Monoclinic Co2Ni3Cu from first principles

Co2Ni3Cu was derived from Co5Cu (Cm; itself made from Co by substitution) by replacing 60% of the Co by Ni in an ordered pattern.

VASP relaxed the cell in PBE, with PBE PAW potentials (Co, Ni, Cu), a 500 eV cutoff, Gaussian smearing of 0.1 eV. That geometry also served for rSCAN (VASP). A copy was also relaxed with the machine-learned potential MACE-MPA-0.

Computing times, on virtual CPUs of a shared server
Method | k-points | One run
PBE (VASP) | 14×14×6 | 3.7 min on 8 CPUs
rSCAN (VASP) | 14×14×6 | 9.3 min on 16 CPUs
MACE-MPA-0 | n/a | under 1 s on 1 CPU
One run is the wall time to compute the 6-atom cell from scratch, at fixed geometry with those k-points, plus any analysis of its bands, orbitals and charges, which differs between methods.

The density of states is a broadened average over interpolated bands, and can be 20% or more from the value at the Fermi level itself. Bulk Co2Ni3Cu was computed with parallel spins. At its relaxed geometry under PBE, one antiparallel start ends about 135 meV per magnetic atom higher, and no other order was tried.

The crystal is monoclinic (Cm). Its primitive cell in extended XYZ format, in Å:
6
Lattice="0 -2.4975 0 -4.6205 1.2487 0.0076 1.5687 0 -5.7599" pbc="T T T"
Ni 0.169 0 -1.754
Ni -3.274 -1.249 -4.016
Ni -1.796 0 -5.585
Co -0.752 -1.249 -3.708
Co -1.225 -1.249 -0.117
Cu -2.277 0 -2.077

Property | Method and value
Formation energy (eV/atom) | PBE gives 0.036, MACE-MPA-0 gives 0.040
Spin moment per atom (μB) | PBE gives 0.87, rSCAN gives 0.95
Volume per atom (Å³) | PBE gives 11.07, MACE-MPA-0 gives 11.11
Bulk modulus (GPa) | MACE-MPA-0 gives 183
Density of states within 0.4 eV of E_F (states/eV per atom) | PBE gives 1.13, rSCAN gives 0.94

It has no band gap in PBE, and the states at the Fermi level are mainly Ni d and Co d.

At 0 K, MACE-MPA-0 finds no imaginary vibration in a supercell of 48 atoms. In PBE it is unstable against its elements.